Ag2ZnAsS4 (I-42m)

Ag2ZnAsS4 was modelled from Cu2ZnAsS4 (I-42m) by replacing Cu by Ag.

How was it computed?
Our DFT code relaxed the cell in r2SCAN, with our DFT code's soft PAW datasets, plane waves to 500 eV, Gaussian smearing of 0.1 eV. A copy was also relaxed with PBEsol (our DFT code), the machine-learned potential PET-OMAD-S and SG4 (VASP).

Computing times, on virtual CPUs of a shared AMD EPYC server
Method | k-points | One run
r2SCAN (our DFT code) | 9×9×9 | 1.8 min on 1 CPU
r2SCAN (VASP) | 9×9×9 | not given
PBEsol (our DFT code) | 9×9×9 | 65 s on 1 CPU
SG4 (VASP) | 9×9×9 | not given
r2SCAN+SOC (our DFT code) | 9×9×9 | 2.5 min on 6 CPUs
HSE06 (our DFT code) | 7×7×7 | 64 s on 8 CPUs
PET-OMAD-S | n/a | under 1 s on 1 CPU
One run is the wall time to compute the 8-atom cell from scratch, at fixed geometry with those k-points, plus any analysis of its bands, orbitals and charges, which differs between methods.

The formation energy's elemental references include the S8 molecule. SG4 is a GGA for solids, built on the semiclassical atom's expansion to fourth order. The density of states is a broadened average over interpolated bands, and can be 20% or more from the value at the Fermi level itself.

What does the calculation predict?
Formation energy (eV/atom): r2SCAN gives −0.257, PBEsol gives −0.188, PET-OMAD-S gives −0.181, SG4 gives −0.119
Volume per atom (Å³): r2SCAN gives 22.19, PBEsol gives 21.54, PET-OMAD-S gives 21.49, SG4 gives 21.49
Bulk modulus (GPa): PBEsol gives 67, PET-OMAD-S gives 66
Density of states at E_F (states/eV per atom): r2SCAN gives 0.33, PBEsol gives 0.33, SG4 gives 0.33
Shear modulus (GPa): PBEsol gives 8, PET-OMAD-S gives 7
Debye temperature from elasticity (K): PBEsol gives 162, PET-OMAD-S gives 147
Highest phonon at Γ (cm⁻¹): PBEsol gives 295, PET-OMAD-S gives 299

It has no band gap in r2SCAN. It has none in HSE06 either.

What is known of its stability?
At 0 K, PBEsol finds no imaginary vibration at the zone centre, though PET-OMAD-S finds a vibration that is very soft or unstable.

Where are the atoms?
The crystal is tetragonal, I-42m (No. 121), with a = 5.426 Å, c = 12.058 Å. Its sites are S 8i (0.250, 0.250, 0.3873); Ag 4d (0, 1/2, 1/4); Zn 2a (0, 0, 0); As 2b (0, 0, 1/2).